Relaxed structures: Mo2N

Biaxial strain was applied to Mo2N in the (001) plane. Positive strain is tensile. The atoms and the rest of the lattice relaxed, so that the only stress is the imposed one.

Mo2N (I41/amd), -3% biaxial strain in the (001) plane, relaxed in PBEsol (VASP):
{"group": "I4_1/amd", "origin": 2, "cell": {"a": 4.089, "c": 8.2}, "sites": [["Mo", "8e", 0, 0.25, 0.118], ["N", "4b", 0, 0.25, 0.375]]}

Mo2N (I41/amd), +1.5% biaxial strain in the (001) plane, relaxed in PBEsol (VASP):
{"group": "I4_1/amd", "origin": 2, "cell": {"a": 4.279, "c": 7.827}, "sites": [["Mo", "8e", 0, 0.25, 0.1117], ["N", "4b", 0, 0.25, 0.375]]}

Mo2N (I41/amd), +3% biaxial strain in the (001) plane, relaxed in PBEsol (VASP):
{"group": "I4_1/amd", "origin": 2, "cell": {"a": 4.342, "c": 7.717}, "sites": [["Mo", "8e", 0, 0.25, 0.1095], ["N", "4b", 0, 0.25, 0.375]]}

Mo2N (I41/amd), +3% biaxial strain in the (001) plane, other dimensions held, relaxed in PBEsol (VASP):
{"group": "I4_1/amd", "origin": 2, "cell": {"a": 4.342, "c": 7.959}, "sites": [["Mo", "8e", 0, 0.25, 0.1141], ["N", "4b", 0, 0.25, 0.375]]}
